Relaxed structures: TiMoB3

In TiMoB3, every Mo atom was replaced by Cr or W. Each began in the structure of TiMoB3, and the atoms and the lattice relaxed within its symmetry.

TiCrB3 (Cmcm), held on the lattice of TiMoB3, spin-polarized, relaxed in PBEsol (VASP):
{"group": "Cmcm", "cell": {"a": 3.186, "b": 18.963, "c": 3.046}, "sites": [["B", "4c", 0, 0.0223, 0.25], ["B", "4c", 0, 0.1137, 0.25], ["B", "4c", 0, 0.1611, 0.75], ["Cr", "4c", 0, 0.4314, 0.25], ["Ti", "4c", 0, 0.2982, 0.75]]}
